Relaxed structures: WMoC2

In WMoC2, every Mo atom was replaced by Ti, V or Hf. Each began in the structure of WMoC2, and the atoms and the lattice relaxed within its symmetry.

WMoC2 (P-6m2), relaxed in PBEsol (our DFT code):
{"group": "P-6m2", "cell": {"a": 2.895, "c": 5.633}, "sites": [["C", "2h", "1/3", "2/3", 0.2504], ["Mo", "1b", 0, 0, 0.5], ["W", "1a", 0, 0, 0]]}

WMoC2 (P-6m2), relaxed in PBE (GPAW):
{"group": "P-6m2", "cell": {"a": 2.918, "c": 5.671}, "sites": [["C", "2h", "1/3", "2/3", 0.2503], ["Mo", "1b", 0, 0, 0.5], ["W", "1a", 0, 0, 0]]}

WTiC2 (P-6m2), relaxed in PBEsol (our DFT code):
{"group": "P-6m2", "cell": {"a": 2.937, "c": 5.544}, "sites": [["C", "2h", "1/3", "2/3", 0.2448], ["Ti", "1b", 0, 0, 0.5], ["W", "1a", 0, 0, 0]]}

WTiC2 (P-6m2), relaxed in PBE (GPAW):
{"group": "P-6m2", "cell": {"a": 2.964, "c": 5.583}, "sites": [["C", "2h", "1/3", "2/3", 0.2443], ["Ti", "1b", 0, 0, 0.5], ["W", "1a", 0, 0, 0]]}

WTiC2 (P-6m2), relaxed in r2SCAN (our DFT code):
{"group": "P-6m2", "cell": {"a": 2.96, "c": 5.549}, "sites": [["C", "2h", "1/3", "2/3", 0.2449], ["Ti", "1b", 0, 0, 0.5], ["W", "1a", 0, 0, 0]]}

WVC2 (P-6m2), relaxed in PBEsol (our DFT code):
{"group": "P-6m2", "cell": {"a": 2.862, "c": 5.469}, "sites": [["C", "2h", "1/3", "2/3", 0.2565], ["V", "1b", 0, 0, 0.5], ["W", "1a", 0, 0, 0]]}

WVC2 (P-6m2), relaxed in PBE (GPAW):
{"group": "P-6m2", "cell": {"a": 2.892, "c": 5.516}, "sites": [["C", "2h", "1/3", "2/3", 0.2551], ["V", "1b", 0, 0, 0.5], ["W", "1a", 0, 0, 0]]}

WVC2 (P-6m2), relaxed in r2SCAN (our DFT code):
{"group": "P-6m2", "cell": {"a": 2.882, "c": 5.48}, "sites": [["C", "2h", "1/3", "2/3", 0.2562], ["V", "1b", 0, 0, 0.5], ["W", "1a", 0, 0, 0]]}

WHfC2 (P-6m2), relaxed in PBEsol (our DFT code):
{"group": "P-6m2", "cell": {"a": 3.022, "c": 5.743}, "sites": [["C", "2h", "1/3", "2/3", 0.231], ["Hf", "1b", 0, 0, 0.5], ["W", "1a", 0, 0, 0]]}

WHfC2 (P-6m2), relaxed in PBE (GPAW):
{"group": "P-6m2", "cell": {"a": 3.055, "c": 5.788}, "sites": [["C", "2h", "1/3", "2/3", 0.2304], ["Hf", "1b", 0, 0, 0.5], ["W", "1a", 0, 0, 0]]}

WHfC2 (P-6m2), relaxed in r2SCAN (our DFT code):
{"group": "P-6m2", "cell": {"a": 3.047, "c": 5.745}, "sites": [["C", "2h", "1/3", "2/3", 0.2318], ["Hf", "1b", 0, 0, 0.5], ["W", "1a", 0, 0, 0]]}

WTiC2 (P-6m2), held on the lattice of WMoC2, relaxed in PBEsol (our DFT code):
{"group": "P-6m2", "cell": {"a": 2.895, "c": 5.633}, "sites": [["C", "2h", "1/3", "2/3", 0.245], ["Ti", "1b", 0, 0, 0.5], ["W", "1a", 0, 0, 0]]}

WTiC2 (P-6m2), held on the lattice of WMoC2, relaxed in PBE (GPAW):
{"group": "P-6m2", "cell": {"a": 2.918, "c": 5.671}, "sites": [["C", "2h", "1/3", "2/3", 0.2447], ["Ti", "1b", 0, 0, 0.5], ["W", "1a", 0, 0, 0]]}

WTiC2 (P-6m2), held on the lattice of WMoC2, relaxed in r2SCAN (our DFT code):
{"group": "P-6m2", "cell": {"a": 2.911, "c": 5.655}, "sites": [["C", "2h", "1/3", "2/3", 0.2455], ["Ti", "1b", 0, 0, 0.5], ["W", "1a", 0, 0, 0]]}
